Relaxed structures: Ti3Pt2CuAl6

Biaxial strain was applied to Ti3Pt2CuAl6 in the (010) plane. Positive strain is tensile. Indices refer to the conventional cell of the ordered crystal (Imm2). On the tetragonal axes of the simpler crystal in which Al and Ti aren't told apart, (010) is of the type {100}. The atoms and the rest of the lattice relaxed, so that the only stress is the imposed one.

Ti3Pt2CuAl6 (Imm2), relaxed in TPSS (VASP):
{"group": "Imm2", "cell": {"a": 3.884, "b": 3.941, "c": 23.554}, "sites": [["Al", "2a", 0, 0, 0.3423], ["Al", "2a", 0, 0, 0.493], ["Al", "2a", 0, 0, 0.9915], ["Al", "2b", 0, 0.5, 0.2502], ["Al", "2b", 0, 0.5, 0.5862], ["Al", "2b", 0, 0.5, 0.7514], ["Cu", "2b", 0, 0.5, 0.9191], ["Pt", "2a", 0, 0, 0.1694], ["Pt", "2b", 0, 0.5, 0.4165], ["Ti", "2a", 0, 0, 0.6695], ["Ti", "2a", 0, 0, 0.8324], ["Ti", "2b", 0, 0.5, 0.0783]]}

Ti3Pt2CuAl6 (Imm2), +1% biaxial strain in the (010) plane, relaxed in LDA (VASP):
{"group": "Imm2", "cell": {"a": 3.868, "b": 3.88, "c": 23.504}, "sites": [["Al", "2a", 0, 0, 0.2488], ["Al", "2a", 0, 0, 0.4129], ["Al", "2a", 0, 0, 0.7501], ["Al", "2b", 0, 0.5, 0.0074], ["Al", "2b", 0, 0.5, 0.1569], ["Al", "2b", 0, 0.5, 0.5091], ["Cu", "2a", 0, 0, 0.0813], ["Pt", "2a", 0, 0, 0.5833], ["Pt", "2b", 0, 0.5, 0.3305], ["Ti", "2a", 0, 0, 0.9216], ["Ti", "2b", 0, 0.5, 0.6675], ["Ti", "2b", 0, 0.5, 0.8305]]}

Ti3Pt2CuAl6 (Imm2), +2% biaxial strain in the (010) plane, relaxed in LDA (VASP):
{"group": "Imm2", "cell": {"a": 3.831, "b": 3.919, "c": 23.736}, "sites": [["Al", "2a", 0, 0, 0.0074], ["Al", "2a", 0, 0, 0.1568], ["Al", "2a", 0, 0, 0.5093], ["Al", "2b", 0, 0.5, 0.2487], ["Al", "2b", 0, 0.5, 0.4129], ["Al", "2b", 0, 0.5, 0.7502], ["Cu", "2b", 0, 0.5, 0.082], ["Pt", "2a", 0, 0, 0.3303], ["Pt", "2b", 0, 0.5, 0.5829], ["Ti", "2a", 0, 0, 0.6675], ["Ti", "2a", 0, 0, 0.8304], ["Ti", "2b", 0, 0.5, 0.9215]]}

Ti3Pt2CuAl6 (Imm2), +3% biaxial strain in the (010) plane, relaxed in LDA (VASP):
{"group": "Imm2", "cell": {"a": 3.794, "b": 3.957, "c": 23.969}, "sites": [["Al", "2a", 0, 0, 0.2486], ["Al", "2a", 0, 0, 0.4128], ["Al", "2a", 0, 0, 0.7502], ["Al", "2b", 0, 0.5, 0.0073], ["Al", "2b", 0, 0.5, 0.1567], ["Al", "2b", 0, 0.5, 0.5095], ["Cu", "2a", 0, 0, 0.0829], ["Pt", "2a", 0, 0, 0.5825], ["Pt", "2b", 0, 0.5, 0.3302], ["Ti", "2a", 0, 0, 0.9215], ["Ti", "2b", 0, 0.5, 0.6676], ["Ti", "2b", 0, 0.5, 0.8302]]}

Ti3Pt2CuAl6 (Imm2), +3% biaxial strain in the (010) plane, relaxed in TPSS (VASP):
{"group": "Imm2", "cell": {"a": 3.83, "b": 4.0, "c": 24.259}, "sites": [["Al", "2a", 0, 0, 0.2484], ["Al", "2a", 0, 0, 0.4138], ["Al", "2a", 0, 0, 0.7498], ["Al", "2b", 0, 0.5, 0.0069], ["Al", "2b", 0, 0.5, 0.1575], ["Al", "2b", 0, 0.5, 0.5089], ["Cu", "2a", 0, 0, 0.0828], ["Pt", "2a", 0, 0, 0.5824], ["Pt", "2b", 0, 0.5, 0.3301], ["Ti", "2a", 0, 0, 0.9216], ["Ti", "2b", 0, 0.5, 0.6676], ["Ti", "2b", 0, 0.5, 0.8302]]}

Ti3Pt2CuAl6 (Imm2), +3% biaxial strain in the (010) plane, other dimensions held, relaxed in LDA (VASP):
{"group": "Imm2", "cell": {"a": 3.904, "b": 3.957, "c": 23.969}, "sites": [["Al", "2a", 0, 0, 0.249], ["Al", "2a", 0, 0, 0.4116], ["Al", "2a", 0, 0, 0.7506], ["Al", "2b", 0, 0.5, 0.0083], ["Al", "2b", 0, 0.5, 0.1557], ["Al", "2b", 0, 0.5, 0.5101], ["Cu", "2a", 0, 0, 0.0822], ["Pt", "2a", 0, 0, 0.5831], ["Pt", "2b", 0, 0.5, 0.3302], ["Ti", "2a", 0, 0, 0.9214], ["Ti", "2b", 0, 0.5, 0.6673], ["Ti", "2b", 0, 0.5, 0.8303]]}
